YRu2AsSi (I4mm)

YRu2AsSi was derived from YRu2GeSi (I4mm) by replacing Ge by As.

Structure relaxed by r2SCAN in our DFT code. Relaxed separately: PBEsol (our DFT code).

Computing times, on virtual CPUs of a shared AMD EPYC server
Method | k-points | One run
r2SCAN (our DFT code) | 9×9×9 | 53 s on 1 CPU
PBEsol (our DFT code) | 9×9×9 | 36 s on 1 CPU
MN15-L (VASP) | 9×9×9 | not given
MS2 (GPAW) | 9×9×9 | not given
HSE06 (our DFT code) | 7×7×7 | 93 s on 2 CPUs
One run is the wall time to compute the 5-atom cell from scratch, at fixed geometry with those k-points, plus any analysis of its bands, orbitals and charges, which differs between methods.

The plasma energy is the unscreened one, from the bands' slopes on the Fermi surface, which was sampled on a fine grid of its own, and not on the k-mesh. It is not the plasmon's energy, which is shifted by transitions between bands. Among metals that have been measured, Drude fits to optical data mostly come within 10% of such values for simple and noble metals. They are up to about 40% lower for transition metals and their compounds, and lower still for strongly correlated ones. The mean over directions is a root mean square. The resistivity is only the part that phonons cause in a perfect, ordered crystal, by the Boltzmann equation with harmonic phonons and no thermal expansion. In tests, half of 74 compounds measured 1.1 to 2 times r2SCAN's value, or 1.2 to 2.1 times PBEsol's, in part from their defects. A quarter measured more, carbides often several times as much, and a few about a third less than was computed. The mean over directions is the inverse of the mean conductivity, and is near a polycrystal's value.

Method | Formation energy (eV/atom) | Volume per atom (Å³) | Resistivity from phonons at 300 K (mean over directions), in μΩ cm | Drude plasma energy (mean over directions), in eV
r2SCAN | −0.948 | 16.89 | 14.2 | 4.63
PBEsol | −0.889 | 16.59 | 13.2 | 4.64

It has no band gap in r2SCAN, and the states at the Fermi level are mainly Ru d and Y d. It has none in HSE06 either.

At 0 K, r2SCAN finds no imaginary vibration in a supercell of 320 atoms.

data_YRu2AsSi
_symmetry_space_group_name_H-M 'I4mm'
_symmetry_Int_Tables_number 107
_cell_length_a 4.16
_cell_length_b 4.16
_cell_length_c 9.76
_cell_angle_alpha 90
_cell_angle_beta 90
_cell_angle_gamma 90
loop_
_atom_site_label
_atom_site_fract_x
_atom_site_fract_y
_atom_site_fract_z
Si1 0 0 0.3669
As1 0 0 0.6258
Y1 0 0 0.0004
Ru1 0 0.5 0.2542